Relaxed structures: NaFeF3

In NaFeF3, every Fe atom was replaced by Co or Ni. Each began in the structure of NaFeF3, and the atoms and the lattice relaxed within its symmetry.

NaCoF3 (Cmcm), spin-polarized, relaxed in PBEsol (Quantum ESPRESSO):
{"group": "Cmcm", "cell": {"a": 2.959, "b": 10.227, "c": 7.38}, "sites": [["Co", "4a", 0, 0, 0], ["F", "4c", 0, 0.0735, 0.75], ["F", "8f", 0, 0.3681, 0.5584], ["Na", "4c", 0, 0.2539, 0.25]]}

NaNiF3 (Cmcm), spin-polarized, relaxed in PBEsol (Quantum ESPRESSO):
{"group": "Cmcm", "cell": {"a": 3.022, "b": 10.002, "c": 7.319}, "sites": [["F", "4c", 0, 0.0761, 0.75], ["F", "8f", 0, 0.3725, 0.5559], ["Na", "4c", 0, 0.2531, 0.25], ["Ni", "4a", 0, 0, 0]]}
